Relaxed structures: GaB3N2P2

In GaB3N2P2, every P atom was replaced by As or Sb. Each began in the structure of GaB3N2P2, and the atoms and the lattice relaxed within its symmetry.

GaB3N2P2 (P3m1), unstable to distortion according to a learned potential, relaxed in rev-vdW-DF2 (VASP):
{"group": "P3m1", "cell": {"a": 3.085, "c": 13.38}, "sites": [["B", "1a", 0, 0, 0.4867], ["B", "1b", "1/3", "2/3", 0.2425], ["B", "1b", "1/3", "2/3", 0.7515], ["Ga", "1a", 0, 0, 0.0201], ["N", "1b", "1/3", "2/3", 0.0215], ["N", "1c", "2/3", "1/3", 0.2433], ["P", "1b", "1/3", "2/3", 0.483], ["P", "1c", "2/3", "1/3", 0.7513]]}

GaB3N2P2 (P3m1), unstable to distortion according to a learned potential, relaxed in LDA (CP2K):
{"group": "P3m1", "cell": {"a": 3.055, "c": 13.139}, "sites": [["B", "1a", 0, 0, 0.4839], ["B", "1b", "1/3", "2/3", 0.2406], ["B", "1b", "1/3", "2/3", 0.7535], ["Ga", "1a", 0, 0, 0.0238], ["N", "1b", "1/3", "2/3", 0.0257], ["N", "1c", "2/3", "1/3", 0.2417], ["P", "1b", "1/3", "2/3", 0.478], ["P", "1c", "2/3", "1/3", 0.7528]]}

GaB3N2As2 (P3m1), unstable to distortion according to a learned potential, relaxed in rev-vdW-DF2 (VASP):
{"group": "P3m1", "cell": {"a": 3.216, "c": 11.612}, "sites": [["As", "1b", "1/3", "2/3", 0.4651], ["As", "1c", "2/3", "1/3", 0.7583], ["B", "1a", 0, 0, 0.4951], ["B", "1b", "1/3", "2/3", 0.1932], ["B", "1b", "1/3", "2/3", 0.8002], ["Ga", "1a", 0, 0, 0.0123], ["N", "1b", "1/3", "2/3", 0.0555], ["N", "1c", "2/3", "1/3", 0.2203]]}

GaB3N2As2 (P3m1), unstable to distortion according to a learned potential, relaxed in LDA (CP2K):
{"group": "P3m1", "cell": {"a": 3.159, "c": 11.326}, "sites": [["As", "1b", "1/3", "2/3", 0.4644], ["As", "1c", "2/3", "1/3", 0.7575], ["B", "1a", 0, 0, 0.4968], ["B", "1b", "1/3", "2/3", 0.1952], ["B", "1b", "1/3", "2/3", 0.8021], ["Ga", "1a", 0, 0, 0.0071], ["N", "1b", "1/3", "2/3", 0.0549], ["N", "1c", "2/3", "1/3", 0.222]]}

GaB3N2Sb2 (P3m1), unstable to distortion according to a learned potential, relaxed in rev-vdW-DF2 (VASP):
{"group": "P3m1", "cell": {"a": 3.019, "c": 12.862}, "sites": [["B", "1a", 0, 0, 0.6198], ["B", "1b", "1/3", "2/3", 0.1978], ["B", "1b", "1/3", "2/3", 0.6174], ["Ga", "1a", 0, 0, 0.0176], ["N", "1b", "1/3", "2/3", 0.0773], ["N", "1c", "2/3", "1/3", 0.2298], ["Sb", "1b", "1/3", "2/3", 0.43], ["Sb", "1c", "2/3", "1/3", 0.8104]]}

GaB3N2Sb2 (P3m1), unstable to distortion according to a learned potential, relaxed in LDA (CP2K):
{"group": "P3m1", "cell": {"a": 2.986, "c": 12.741}, "sites": [["B", "1a", 0, 0, 0.6194], ["B", "1b", "1/3", "2/3", 0.1982], ["B", "1b", "1/3", "2/3", 0.6163], ["Ga", "1a", 0, 0, 0.0174], ["N", "1b", "1/3", "2/3", 0.0769], ["N", "1c", "2/3", "1/3", 0.2287], ["Sb", "1b", "1/3", "2/3", 0.4316], ["Sb", "1c", "2/3", "1/3", 0.8114]]}

GaB3N2As2 (P3m1), held on the lattice of GaB3N2P2, relaxed in rev-vdW-DF2 (VASP):
{"group": "P3m1", "cell": {"a": 3.085, "c": 13.423}, "sites": [["As", "1b", "1/3", "2/3", 0.471], ["As", "1c", "2/3", "1/3", 0.7569], ["B", "1a", 0, 0, 0.511], ["B", "1b", "1/3", "2/3", 0.2514], ["B", "1b", "1/3", "2/3", 0.7142], ["Ga", "1a", 0, 0, 0.0204], ["N", "1b", "1/3", "2/3", 0.0245], ["N", "1c", "2/3", "1/3", 0.2506]]}

GaB3N2As2 (P3m1), held on the lattice of GaB3N2P2, relaxed in LDA (CP2K):
{"group": "P3m1", "cell": {"a": 3.055, "c": 13.156}, "sites": [["As", "1b", "1/3", "2/3", 0.4642], ["As", "1c", "2/3", "1/3", 0.7573], ["B", "1a", 0, 0, 0.5021], ["B", "1b", "1/3", "2/3", 0.2535], ["B", "1b", "1/3", "2/3", 0.7185], ["Ga", "1a", 0, 0, 0.0255], ["N", "1b", "1/3", "2/3", 0.0275], ["N", "1c", "2/3", "1/3", 0.2514]]}
